Crystal record: MoAu2Cu (P4/mmm)

This crystal was built from TaAu2Cu (P4/mmm) by replacing Ta by Mo.

Method
Our DFT code relaxed the cell in r2SCAN, with our DFT code's soft PAW datasets, plane waves to 500 eV, Gaussian smearing of 0.1 eV. A copy was also relaxed with the hybrid HSE06 (our DFT code), PBEsol (our DFT code) and the machine-learned potential PET-OMat-S.

Computing times, on virtual CPUs of a shared AMD EPYC server
Method | k-points | One run
r2SCAN (our DFT code) | 12×12×5 | 43 s on 1 CPU
r2SCAN (VASP) | 12×12×5 | not given
PBEsol (our DFT code) | 12×12×5 | 26 s on 1 CPU
r2SCAN+SOC (VASP) | 12×12×5 | not given
mBEEF (VASP) | 12×12×5 | not given
r2SCAN (our DFT code, second run) | 12×12×5 | 24 s on 1 CPU
HSE06 (our DFT code) | 10×10×4 | 63 s on 2 CPUs
PET-OMat-S | n/a | under 1 s on 1 CPU
PBEsol+DMFT (w2dynamics) | 20×20×8 | not given
One run is the wall time to compute the 4-atom cell from scratch, at fixed geometry with those k-points, plus any analysis of its bands, orbitals and charges, which differs between methods. DMFT's k-points and times are for primitive cells, which can have fewer atoms, and one run covers its bands and all the iterations of its loop.

A machine-learned potential finds that this structure, once disturbed, distorts and gains at least 16 meV per atom. The Fermi velocity is from interpolated bands, which at times puts it 10 to 20% too low. HSE06 tends to make a metal's bands too wide and its moments too large, so a GGA is often nearer to measurement. The density of states is a broadened average over interpolated bands, and can be 20% or more from the value at the Fermi level itself.

Properties
Property | r2SCAN | HSE06 | PBEsol | PET-OMat-S
Formation energy (eV/atom) | 0.140 | 0.165 | 0.102 | 0.114
Volume per atom (Å³) | 15.34 | 15.35 | 15.03 | 15.66
Bulk modulus (GPa) | n/a | n/a | 203 | 162
Density of states at E_F (states/eV per atom) | 0.63 | 0.39 | 0.66 | n/a
Shear modulus (GPa) | n/a | n/a | 62 | 46
Debye temperature from elasticity (K) | n/a | n/a | 273 | 236
Highest phonon at Γ (cm⁻¹) | 195 | n/a | 202 | 186
Mean Fermi velocity (10⁵ m/s) | 4.5 | 6.1 | 4.4 | n/a

It has no band gap in r2SCAN. It has none in HSE06 either. Dynamical mean-field theory (PBEsol+DMFT in w2dynamics; U = 3.2 eV and J = 0.53 eV on Mo d) describes the paramagnet at 600 K. Such results depend on U and J. The paramagnet is a Fermi liquid. It has a mass enhancement of 1.1 and no large unscreened d moment.

Stability
At 0 K, r2SCAN finds no imaginary vibration at the zone centre, though PET-OMat-S finds it unstable, with imaginary vibration in a supercell of 64 atoms (down to 86i cm⁻¹). In r2SCAN it is unstable against its elements.

Structure
The crystal is tetragonal, P4/mmm (No. 123), with a = 2.791 Å, c = 7.878 Å. Its sites are Cu 1b (0, 0, 1/2); Mo 1a (0, 0, 0); Au 2h (1/2, 1/2, 0.264).